Relaxed structures: NiRhF6

One point defect at a time was put into NiRhF6: F vacancy; F interstitial; H interstitial. The perfect cell has 24 atoms. Its lattice was held, and the atoms relaxed.

A neutral F vacancy in NiRhF6 (P312), 24-atom cell, spin-polarized, relaxed in r2SCAN:
23
Lattice="2.394 -4.1466 -4.5485 -4.7881 0 -4.5485 2.394 4.1466 -4.5485" pbc="T T T"
F -1.554 -0.008 -10.287
F 3.163 -0.035 -10.256
F 0.81 1.412 -10.258
F -1.582 2.687 -10.316
F 0.838 -1.402 -10.227
F -1.677 -2.761 -10.126
Ni 0.044 0.011 -9.104
F -0.785 1.429 -8.007
F -0.78 -1.327 -7.943
F 1.66 -0.001 -7.949
Rh 2.382 -1.391 -6.785
Rh -2.356 -1.335 -6.815
Rh -0.027 2.761 -6.845
F -1.599 0.009 -5.687
F 0.779 1.412 -5.698
F 0.875 -1.391 -5.577
Ni 2.383 3.985 -4.648
Ni -0.007 0.032 -4.529
F -0.838 -1.368 -3.418
F -3.279 -0.027 -3.427
F 1.599 0.021 -3.387
F -0.808 1.423 -3.382
F 1.546 2.76 -3.385

A neutral F vacancy in NiRhF6 (P312), 24-atom cell, spin-polarized, relaxed in PBEsol:
23
Lattice="2.3849 -4.1308 -4.5112 -4.7699 0 -4.5112 2.3849 4.1308 -4.5112" pbc="T T T"
F -1.545 0.018 -10.204
F 3.155 -0.022 -10.151
F 0.812 1.393 -10.19
F -1.578 2.678 -10.232
F 0.804 -1.394 -10.149
F -1.672 -2.741 -10.031
Ni 0.04 0.014 -9.038
F -0.783 -1.329 -7.896
F 1.641 -0.003 -7.886
F -0.789 1.392 -7.933
Rh -2.348 -1.315 -6.757
Rh -0.022 2.751 -6.787
Rh 2.375 -1.387 -6.735
F -1.565 0.015 -5.618
F 0.785 1.404 -5.641
F 0.845 -1.384 -5.539
Ni 2.373 3.973 -4.609
Ni 0.003 0.03 -4.485
F -0.813 -1.376 -3.4
F -3.261 -0.03 -3.412
F 1.591 0.054 -3.354
F 1.562 2.748 -3.368
F -0.825 1.381 -3.344

A neutral F interstitial in NiRhF6 (P312), 24-atom cell, spin-polarized, relaxed in r2SCAN:
25
Lattice="2.394 -4.1466 -4.5485 -4.7881 0 -4.5485 2.394 4.1466 -4.5485" pbc="T T T"
F -0.545 -0.896 -11.927
F -1.507 -2.714 -10.151
F 0.976 -1.396 -10.069
F -1.643 -0.009 -10.06
F 0.86 1.472 -10.133
F -1.468 2.863 -10.065
F 3.251 -0.14 -9.978
Ni 0.073 0.037 -9.026
Ni -2.297 -4.015 -8.926
F -0.801 -1.282 -7.854
F 1.662 0.025 -7.872
F -0.691 1.547 -7.926
F -3.05 0.079 -7.777
F 1.18 -2.662 -7.171
Rh 2.453 -1.355 -6.738
Rh -2.312 -1.282 -6.67
Rh 0.111 2.831 -6.744
F 0.936 1.321 -5.927
F -1.494 0.068 -5.543
F 1.034 -1.25 -5.42
Ni 0.145 0.161 -4.473
F 0.433 1.992 -3.898
F 1.668 -2.583 -3.285
F -0.694 -1.19 -3.322
F -3.066 0.086 -3.259

A neutral F interstitial in NiRhF6 (P312), 24-atom cell, spin-polarized, relaxed in PBEsol:
25
Lattice="2.3849 -4.1308 -4.5112 -4.7699 0 -4.5112 2.3849 4.1308 -4.5112" pbc="T T T"
F -0.521 -0.892 -11.86
F -1.507 -2.702 -10.041
F 0.968 -1.39 -9.988
F -1.606 0.011 -9.979
F 0.863 1.443 -10.037
F -1.484 2.857 -9.981
F 3.256 -0.121 -9.898
Ni 0.063 0.038 -8.949
Ni -2.287 -4.008 -8.841
F -0.705 1.539 -7.887
F -0.771 -1.26 -7.771
F 1.654 0.021 -7.831
F -3.046 0.087 -7.701
F 1.175 -2.663 -7.15
Rh 2.42 -1.355 -6.67
Rh 0.106 2.815 -6.694
Rh -2.302 -1.279 -6.605
F 0.922 1.276 -5.905
F -1.493 0.082 -5.482
F 1.007 -1.241 -5.347
Ni 0.134 0.18 -4.42
F 0.47 1.961 -3.887
F 1.662 -2.583 -3.253
F -0.689 -1.194 -3.292
F -3.057 0.116 -3.232

A neutral H interstitial in NiRhF6 (P312), 24-atom cell, spin-polarized, relaxed in r2SCAN:
25
Lattice="2.394 -4.1466 -4.5485 -4.7881 0 -4.5485 2.394 4.1466 -4.5485" pbc="T T T"
F -1.629 -2.793 -10.265
F -1.544 2.76 -10.255
F 0.836 -1.408 -10.246
F -1.583 -0.062 -10.248
F 3.17 -0.06 -10.24
Ni 0.03 -0.034 -9.11
F -0.824 -1.368 -7.995
F 1.619 -0.051 -7.966
F -0.762 1.399 -8.04
Rh -2.407 -1.339 -6.887
Rh 2.383 -1.419 -6.824
Rh -0.006 2.728 -6.848
F -1.345 -2.686 -5.751
F -1.622 0.033 -5.768
H -0.301 -2.269 -5.731
F 0.64 -1.516 -5.683
F 0.776 1.367 -5.707
Ni -0.08 0.043 -4.543
Ni 2.388 4.111 -4.549
F -0.847 -1.399 -3.451
F 1.538 -0.013 -3.453
F 1.621 -2.732 -3.449
F -3.181 -0.041 -3.416
F -0.845 1.397 -3.39
F 1.575 2.751 -3.373

A neutral H interstitial in NiRhF6 (P312), 24-atom cell, spin-polarized, relaxed in PBEsol:
25
Lattice="2.3849 -4.1308 -4.5112 -4.7699 0 -4.5112 2.3849 4.1308 -4.5112" pbc="T T T"
F -1.601 -2.79 -10.173
F 0.809 -1.407 -10.163
F -1.561 -0.049 -10.161
F 3.16 -0.047 -10.152
F -1.56 2.746 -10.165
Ni 0.031 -0.053 -9.025
F -0.764 1.373 -7.973
F -0.813 -1.383 -7.932
F 1.607 -0.033 -7.903
Rh 2.382 -1.416 -6.775
Rh -2.4 -1.329 -6.829
Rh -0.007 2.714 -6.789
F -1.35 -2.664 -5.706
H -0.281 -2.252 -5.693
F -1.621 0.05 -5.705
F 0.774 1.342 -5.657
F 0.655 -1.506 -5.636
Ni -0.09 0.045 -4.499
Ni 2.385 4.105 -4.516
F 1.603 -2.737 -3.419
F -0.826 -1.391 -3.418
F -3.177 -0.03 -3.39
F 1.53 -0.005 -3.432
F -0.859 1.39 -3.377
F 1.575 2.737 -3.365
